Relaxed structures: Pd4Cu3Ge

In Pd4Cu3Ge, every Ge atom was replaced by Ga, Sn or Pb. Each began in the structure of Pd4Cu3Ge, and the atoms and the lattice relaxed within its symmetry.

Pd4Cu3Ga (I4/mmm), relaxed in PBEsol (GPAW):
{"group": "I4/mmm", "cell": {"a": 4.227, "c": 11.877}, "sites": [["Cu", "2a", 0, 0, 0], ["Cu", "4e", 0, 0, 0.248], ["Ga", "2b", 0, 0, 0.5], ["Pd", "8g", 0, 0.5, 0.1243]]}

Pd4Cu3Sn (I4/mmm), unstable to distortion according to a learned potential, relaxed in PBEsol (GPAW):
{"group": "I4/mmm", "cell": {"a": 4.4, "c": 11.62}, "sites": [["Cu", "2a", 0, 0, 0], ["Cu", "4e", 0, 0, 0.2456], ["Pd", "8g", 0, 0.5, 0.1288], ["Sn", "2b", 0, 0, 0.5]]}

Pd4Cu3Pb (I4/mmm), relaxed in PBEsol (GPAW):
{"group": "I4/mmm", "cell": {"a": 4.069, "c": 13.919}, "sites": [["Cu", "2a", 0, 0, 0], ["Cu", "4e", 0, 0, 0.2488], ["Pb", "2b", 0, 0, 0.5], ["Pd", "8g", 0, 0.5, 0.1342]]}

Pd4Cu3Pb (I4/mmm), held on the lattice of Pd4Cu3Ge, relaxed in r2SCAN (VASP):
{"group": "I4/mmm", "cell": {"a": 4.323, "c": 11.577}, "sites": [["Cu", "2a", 0, 0, 0], ["Cu", "4e", 0, 0, 0.245], ["Pb", "2b", 0, 0, 0.5], ["Pd", "8g", 0, 0.5, 0.1319]]}

Pd4Cu3Pb (I4/mmm), held on the lattice of Pd4Cu3Ge, relaxed in PBEsol (GPAW):
{"group": "I4/mmm", "cell": {"a": 4.306, "c": 11.496}, "sites": [["Cu", "2a", 0, 0, 0], ["Cu", "4e", 0, 0, 0.2452], ["Pb", "2b", 0, 0, 0.5], ["Pd", "8g", 0, 0.5, 0.1317]]}
